Relaxed structures: Sr2RuO4

The amount of Cl in Sr2RuO4 was varied, by putting it in place of one O atom (next to 2 Ru) in cells of 35, 14 and 7 atoms. In each cell the atoms and the lattice relaxed.

Sr2RuO4 (I4/mmm), relaxed in rev-vdW-DF2 (Quantum ESPRESSO):
{"group": "I4/mmm", "cell": {"a": 3.858, "c": 12.806}, "sites": [["O", "4c", 0, 0.5, 0], ["O", "4e", 0, 0, 0.163], ["Ru", "2a", 0, 0, 0], ["Sr", "4e", 0, 0, 0.3526]]}

Sr2RuO4 (I4/mmm), relaxed in HISS (our DFT code):
{"group": "I4/mmm", "cell": {"a": 3.807, "c": 12.87}, "sites": [["O", "4c", 0, 0.5, 0], ["O", "4e", 0, 0, 0.1614], ["Ru", "2a", 0, 0, 0], ["Sr", "4e", 0, 0, 0.3501]]}

Cl substituting for O (next to 2 Ru) in Sr2RuO4 (I4/mmm), 5% Cl, relaxed in r2SCAN (our DFT code):
35
Lattice="-7.7056 3.9975 0 -3.8515 -7.9919 0 5.7786 1.9972 6.419" pbc="T T T"
O -7.681 -5.963 0.002
O -1.928 -3.939 0.004
Ru -3.84 -3.828 0.005
O -7.728 -2.027 0.002
O -1.924 -0.057 0.004
Ru -7.717 3.83 0.005
Cl -3.852 -5.994 0.649
Sr -1.926 -1.998 1.884
Sr -5.69 -1.917 1.857
Sr -5.867 1.919 1.857
Sr -1.499 -5.985 2.021
Sr -2.353 1.989 2.021
O -7.705 -3.995 2.099
O -3.863 -3.576 2.061
O 0.011 -0.42 2.061
O -7.675 0.033 2.058
O -3.883 -0.031 2.058
O 1.965 -2.127 4.339
O -1.926 -1.998 4.348
O -5.817 -1.869 4.339
O -1.985 1.839 4.319
O 1.984 2.157 4.319
Sr -3.789 -3.972 4.475
Sr 0.027 -3.929 4.538
Sr -3.879 -0.067 4.538
Sr -0.063 -0.024 4.475
Sr -3.853 3.997 4.547
O 1.885 0.106 6.084
O -1.885 3.89 6.084
O 0 1.998 6.341
O -3.863 -2.091 6.401
Ru -1.926 -1.998 6.403
O 0.011 -1.905 6.401
Ru -1.941 1.954 6.365
Ru 1.941 2.042 6.365

Cl substituting for O (next to 2 Ru) in Sr2RuO4 (I4/mmm), 5% Cl, relaxed in PBEsol (our DFT code):
35
Lattice="-7.6785 3.9586 0 -3.8403 -7.9188 0 5.7594 1.9801 6.3662" pbc="T T T"
O -7.671 -5.912 0.01
O -1.92 -3.909 0.006
Ru -3.829 -3.804 0.003
O -7.688 -2.008 0.01
O -1.92 -0.051 0.006
Ru -7.689 3.803 0.003
Cl -3.84 -5.939 0.686
Sr -5.666 -1.904 1.847
Sr -5.852 1.902 1.847
Sr -1.92 -1.98 1.873
Sr -1.483 -5.918 2.004
O -3.848 -3.538 2.048
O 0.009 -0.422 2.048
O -7.647 0.045 2.045
O -3.871 -0.046 2.045
Sr -2.357 1.958 2.004
O -7.679 -3.96 2.085
O 1.962 -2.122 4.297
O -1.92 -1.98 4.308
O -5.802 -1.838 4.297
O -1.983 1.811 4.28
O 1.983 2.148 4.28
Sr -3.763 -3.932 4.433
Sr -0.077 -0.028 4.433
Sr 0.038 -3.897 4.505
Sr -3.877 -0.063 4.505
Sr -3.839 3.959 4.506
O 1.87 0.101 6.001
O -1.87 3.858 6.001
O -3.848 -2.057 6.346
O 0.008 -1.903 6.346
Ru -1.931 1.941 6.313
O 0 1.98 6.29
Ru 1.931 2.018 6.313
Ru -1.92 -1.98 6.353

Cl substituting for O (next to 2 Ru) in Sr2RuO4 (I4/mmm), 5% Cl, relaxed in HSE06 (our DFT code):
35
Lattice="-7.5755 4.0311 0 -3.778 -8.0429 0 5.6767 2.0059 6.45" pbc="T T T"
Ru -7.568 -4.016 0.001
Ru -3.777 -3.852 0.008
O -7.601 -2.014 0.05
O -3.757 2.026 0.05
Ru -7.581 3.863 0.008
Cl -3.78 -6.031 0.642
Sr -1.891 -2.01 1.92
Sr -5.596 -1.894 1.885
Sr -5.761 1.906 1.885
O -3.799 -3.584 2.024
O 0.017 -0.435 2.024
Sr -1.45 -6.037 2.055
O -7.568 -4.016 2.131
O -3.808 -0.044 2.08
O -7.549 0.056 2.08
Sr -2.332 2.017 2.055
O -1.948 1.845 4.339
O 1.944 2.178 4.339
O 1.913 -2.161 4.404
O -1.891 -2.01 4.359
O -5.695 -1.859 4.404
Sr -3.687 -4 4.482
Sr -0.095 -0.02 4.482
Sr -3.79 4.027 4.544
Sr -0.001 -3.944 4.551
Sr -3.781 -0.076 4.551
O 1.835 0.093 6.031
O -1.839 3.931 6.031
O -3.786 -2.105 6.444
O 0.005 -1.915 6.444
O 3.783 -1.925 6.437
O 3.789 1.918 6.437
Ru -1.921 2.001 6.388
O -0.002 2.012 6.381
Ru 1.917 2.022 6.388

Cl substituting for O (next to 2 Ru) in Sr2RuO4 (I4/mmm), 12.5% Cl, relaxed in r2SCAN (our DFT code):
{"group": "C2/m", "cell": {"a": 5.924, "b": 12.82, "c": 5.608, "beta": 96.55}, "sites": [["Cl", "2b", 0, 0.5, 0], ["O", "2a", 0, 0, 0], ["O", "2c", 0, 0, 0.5], ["O", "2d", 0, 0.5, 0.5], ["O", "8j", 0.2187, 0.1637, 0.2673], ["Ru", "4i", 0.2338, 0, 0.2731], ["Sr", "8j", 0.2095, 0.1531, 0.7417]]}

Cl substituting for O (next to 2 Ru) in Sr2RuO4 (I4/mmm), 12.5% Cl, relaxed in PBEsol (our DFT code):
{"group": "C2/m", "cell": {"a": 5.977, "b": 12.655, "c": 5.527, "beta": 96.84}, "sites": [["Cl", "2c", 0, 0, 0.5], ["O", "2a", 0, 0, 0], ["O", "2b", 0, 0.5, 0], ["O", "2d", 0, 0.5, 0.5], ["O", "8j", 0.2165, 0.3359, 0.7648], ["Ru", "4i", 0.2359, 0.5, 0.7747], ["Sr", "8j", 0.2033, 0.3472, 0.2469]]}

Cl substituting for O (next to 2 Ru) in Sr2RuO4 (I4/mmm), 12.5% Cl, relaxed in HISS (our DFT code):
{"group": "C2/m", "cell": {"a": 5.984, "b": 12.659, "c": 5.54, "beta": 96.96}, "sites": [["Cl", "2b", 0, 0.5, 0], ["O", "2a", 0, 0, 0], ["O", "2c", 0, 0, 0.5], ["O", "2d", 0, 0.5, 0.5], ["O", "8j", 0.2166, 0.1628, 0.2618], ["Ru", "4i", 0.2392, 0, 0.2773], ["Sr", "8j", 0.1982, 0.1529, 0.7498]]}

Cl substituting for O (next to 2 Ru) in Sr2RuO4 (I4/mmm), 25% Cl, relaxed in r2SCAN (our DFT code) (doubtful):
7
Lattice="3.8291 0 0 0 5.407 0 -1.9146 2.7035 6.1906" pbc="T T T"
Sr 1.932 3.563 2.051
O 0.017 5.005 2.094
O 1.932 2.302 4.072
Sr 0.017 6.266 4.115
Cl -1.897 4.966 6.178
O 0.017 7.749 6.178
Ru -1.897 7.838 6.178

Cl substituting for O (next to 2 Ru) in Sr2RuO4 (I4/mmm), 25% Cl, relaxed in PBEsol (our DFT code):
7
Lattice="3.7885 0 0 0 5.4872 0.0002 -1.8942 2.7439 6.0744" pbc="T T T"
Sr 1.911 3.627 2.014
O 0.017 5.066 2.069
O 1.911 2.322 3.981
Sr 0.017 6.37 4.037
Cl -1.877 5.025 6.063
O 0.017 7.883 6.062
Ru -1.877 7.956 6.063

Cl substituting for O (next to 2 Ru) in Sr2RuO4 (I4/mmm), 25% Cl, relaxed in HISS (our DFT code):
7
Lattice="3.9593 0 0 0 4.9676 0 -1.9796 2.4838 6.2874" pbc="T T T"
Sr 1.997 3.264 2.06
O 0.018 4.625 2.069
O 1.997 2.141 4.194
Sr 0.018 5.748 4.203
Cl -1.962 4.607 6.275
O 0.018 7.036 6.275
Ru -1.962 7.204 6.275

Cl substituting for O (next to 2 Ru) in Sr2RuO4 (I4/mmm), 25% Cl, relaxed in HSE06 (our DFT code):
7
Lattice="3.8231 0 0 0 5.3314 0 -1.9115 2.6657 6.1939" pbc="T T T"
Sr 1.929 3.514 2.054
O 0.017 4.932 2.084
O 1.929 2.266 4.085
Sr 0.017 6.179 4.115
Cl -1.894 4.897 6.182
O 0.017 7.65 6.182
Ru -1.894 7.725 6.182
